Trigonal Rh4SiAs from first principles

This crystal was modelled from Rh4SbAs (R-3m; itself made from Rh4AsP by substitution) by replacing Sb by Si.

Method
Quantum ESPRESSO relaxed the cell in PBEsol, with GBRV 1.5 ultrasoft PBEsol pseudopotentials, cutoffs of 60 Ry for the orbitals and 480 Ry for the density, and Gaussian smearing of 0.1 eV. A copy was also relaxed with the machine-learned potential PET-OMat-S.

Computing times, on virtual CPUs of a shared server
Method | k-points | One run
PBEsol (Quantum ESPRESSO) | 11×11×11 | 2.3 min on 8 CPUs
r2SCAN+rVV10 (VASP) | 11×11×11 | not given
PET-OMat-S | n/a | under 1 s on 1 CPU
One run is the wall time to compute the 6-atom cell from scratch, at fixed geometry with those k-points, plus any analysis of its bands, orbitals and charges, which differs between methods.

The density of states is a broadened average over interpolated bands, and can be 20% or more from the value at the Fermi level itself.

Structure
Trigonal, R-3m (No. 166, hexagonal axes), with a = 3.975 Å, c = 19.414 Å
As 3b (0, 0, 1/2)
Rh 6c (0, 0, 0.3738), 6c (0, 0, 0.1237)
Si 3a (0, 0, 0)

Properties
Property | Method and value
Formation energy (eV/atom) | PBEsol gives −0.570, PET-OMat-S gives −0.573
Volume per atom (Å³) | PBEsol gives 14.76, PET-OMat-S gives 15.23
Bulk modulus (GPa) | PET-OMat-S gives 191
Density of states at E_F (states/eV per atom) | PBEsol gives 0.52

It has no band gap in PBEsol, and the states at the Fermi level are mainly Rh d.

Stability
At 0 K, PET-OMat-S finds no imaginary vibration in a supercell of 48 atoms.